Relaxed structures: IrPt4

Films of IrPt4 with (001) faces were cut to different thicknesses. Each has the bulk's composition, and bare surfaces. The in-plane lattice was held at the bulk's, and all atoms relaxed.

The (001) surface of IrPt4 (I4/m), 3.9 Å film, relaxed in PBE (VASP):
10
Lattice="6.2432 0 0 0 6.2432 0 0 0 14.9727" pbc="T T F"
Pt 4.325 0.684 6.512
Pt 0.684 1.918 6.512
Pt 5.56 4.325 6.512
Pt 1.918 5.56 6.512
Ir 3.122 3.122 6.758
Ir 0 0 8.215
Pt 2.438 1.204 8.461
Pt 5.039 2.438 8.461
Pt 1.204 3.805 8.461
Pt 3.805 5.039 8.461

The (001) surface of IrPt4 (I4/m), 5.9 Å film, relaxed in PBE (VASP):
15
Lattice="6.2432 0 0 0 6.2432 0 0 0 16.9455" pbc="T T F"
Pt 4.376 0.661 6.549
Pt 0.661 1.867 6.549
Pt 5.582 4.376 6.549
Pt 1.867 5.582 6.549
Ir 3.122 3.122 6.664
Ir 0 0 8.473
Pt 2.483 1.237 8.473
Pt 5.006 2.483 8.473
Pt 1.237 3.76 8.473
Pt 3.76 5.006 8.473
Ir 3.122 3.122 10.281
Pt 4.376 0.661 10.396
Pt 0.661 1.867 10.396
Pt 5.582 4.376 10.396
Pt 1.867 5.582 10.396

The (001) surface of IrPt4 (I4/m), 7.9 Å film, relaxed in PBE (VASP):
20
Lattice="6.2432 0 0 0 6.2432 0 0 0 18.9183" pbc="T T F"
Pt 4.364 0.663 6.544
Pt 0.663 1.879 6.544
Pt 5.58 4.364 6.544
Pt 1.879 5.58 6.544
Ir 3.122 3.122 6.681
Ir 0 0 8.429
Pt 2.48 1.249 8.492
Pt 4.994 2.48 8.492
Pt 1.249 3.763 8.492
Pt 3.763 4.994 8.492
Pt 4.371 0.642 10.426
Pt 0.642 1.872 10.426
Pt 5.602 4.371 10.426
Pt 1.872 5.602 10.426
Ir 3.122 3.122 10.489
Ir 0 0 12.237
Pt 2.458 1.242 12.374
Pt 5.001 2.458 12.374
Pt 1.242 3.785 12.374
Pt 3.785 5.001 12.374
